Computed properties of Ba4SnGeBi4 (Cm)

This crystal was derived from Ba2GeBi2 (C2/m) by replacing 50% of the Ge by Sn in an ordered pattern.

The geometry is from r2SCAN (VASP, 520 eV cutoff) under symmetry constraints. Values from PBEsol (Quantum ESPRESSO), the machine-learned potential PET-OMat-S+D3(BJ) and GAM (VASP) follow a separate relaxation.

Computing times, on virtual CPUs of a shared Intel Xeon server
Method | k-points | One run
r2SCAN (VASP) | 6×6×2 | not given
r2SCAN (GPAW) | 6×6×2 | 21 min on 8 CPUs
PBEsol (Quantum ESPRESSO) | 6×6×2 | not given
GAM (VASP) | 6×6×2 | not given
r2SCAN+D3(BJ) (VASP) | 6×6×2 | not given
CAM-B3LYP (VASP) | 3×3×1 | not given
PET-OMat-S+D3(BJ) | n/a | under 1 s on 1 CPU
One run is the wall time to compute the 10-atom cell from scratch, at fixed geometry with those k-points, plus any analysis of its bands, orbitals and charges, which differs between methods.

GAM is a nonseparable gradient functional of the Minnesota family, made for molecules, including those with transition metals.

The crystal is monoclinic (Cm). Its primitive cell in extended XYZ format, in Å:
10
Lattice="6.5988 -2.3617 0.0793 6.5988 2.3617 0.0793 -5.2348 0 12.3778" pbc="T T T"
Sn 4.837 0 2.923
Ge 3.14 0 9.604
Ba -1.064 0 5.192
Ba 9.02 0 7.512
Ba -0.308 0 10.518
Ba 8.313 0 1.971
Bi -3.834 0 11.144
Bi 11.852 0 1.214
Bi 2.394 0 4.563
Bi 5.464 0 8.04

Property | Method and value
Formation energy (eV/atom) | r2SCAN gives −0.823, PBEsol gives −0.698, PET-OMat-S+D3(BJ) gives −0.671, GAM gives −0.399
Volume per atom (Å³) | r2SCAN gives 38.78, PBEsol gives 37.12, PET-OMat-S+D3(BJ) gives 37.62, GAM gives 42.37
Bulk modulus (GPa) | PET-OMat-S+D3(BJ) gives 30

It has no band gap in r2SCAN.

At 0 K, PET-OMat-S+D3(BJ) finds no imaginary vibration in a supercell of 40 atoms.